Computed properties of Cu2SiSe2Te (Imm2)

This crystal was modelled from Cu2GeSe2Te (Imm2) by replacing Ge by Si.

The geometry is from r2SCAN (VASP, 500 eV cutoff) under symmetry constraints. Single-point runs followed with the hybrid HSE06 (VASP). Values from PBEsol (VASP) and the machine-learned potential PET-OMat-S follow a separate relaxation.

Computing times, on virtual CPUs of a shared Intel Xeon server
Method | k-points | One run
r2SCAN (VASP) | 9×9×9 | not given
r2SCAN (GPAW) | 9×9×9 | 9.4 min on 6 CPUs
PBEsol (VASP) | 9×9×9 | not given
HSE06 (VASP) | 8×8×8 | not given
PET-OMat-S | n/a | under 1 s on 1 CPU
One run is the wall time to compute the 6-atom cell from scratch, at fixed geometry with those k-points, plus any analysis of its bands, orbitals and charges, which differs between methods. HSE06 (VASP) takes its exact exchange from every second k-point along each axis.

Spin-orbit coupling is left out of the properties listed below, though the crystal holds Te.

Property | Method and value
Band gap (eV) | r2SCAN gives 0.34, HSE06 gives 0.99, PBEsol gives 0.09
Formation energy (eV/atom) | r2SCAN gives −0.281, PBEsol gives −0.204, PET-OMat-S gives −0.216
Volume per atom (Å³) | r2SCAN gives 22.41, PBEsol gives 21.98, PET-OMat-S gives 22.97
Bulk modulus (GPa) | PET-OMat-S gives 59
Harmonic-mean electron mass (m_e) | r2SCAN gives 0.258
Harmonic-mean hole mass (m_e) | r2SCAN gives 0.22

In r2SCAN the gap is indirect; the valence edge is mainly Cu d and Se p.

At 0 K, PET-OMat-S finds no imaginary vibration in a supercell of 48 atoms.

data_Cu2SiSe2Te
_symmetry_space_group_name_H-M 'Imm2'
_symmetry_Int_Tables_number 44
_cell_length_a 4.007
_cell_length_b 11.74
_cell_length_c 5.717
_cell_angle_alpha 90
_cell_angle_beta 90
_cell_angle_gamma 90
loop_
_atom_site_label
_atom_site_fract_x
_atom_site_fract_y
_atom_site_fract_z
Cu1 0 0.3262 0.9987
Si1 0 0 0.0636
Se1 0 0.1667 0.2665
Te1 0 0.5 0.2738

Cu has 3 Se at 2.41 to 2.42 and 1 Te at 2.58 Å; Si has 2 Se at 2.28 and 2 Te at 2.60 Å.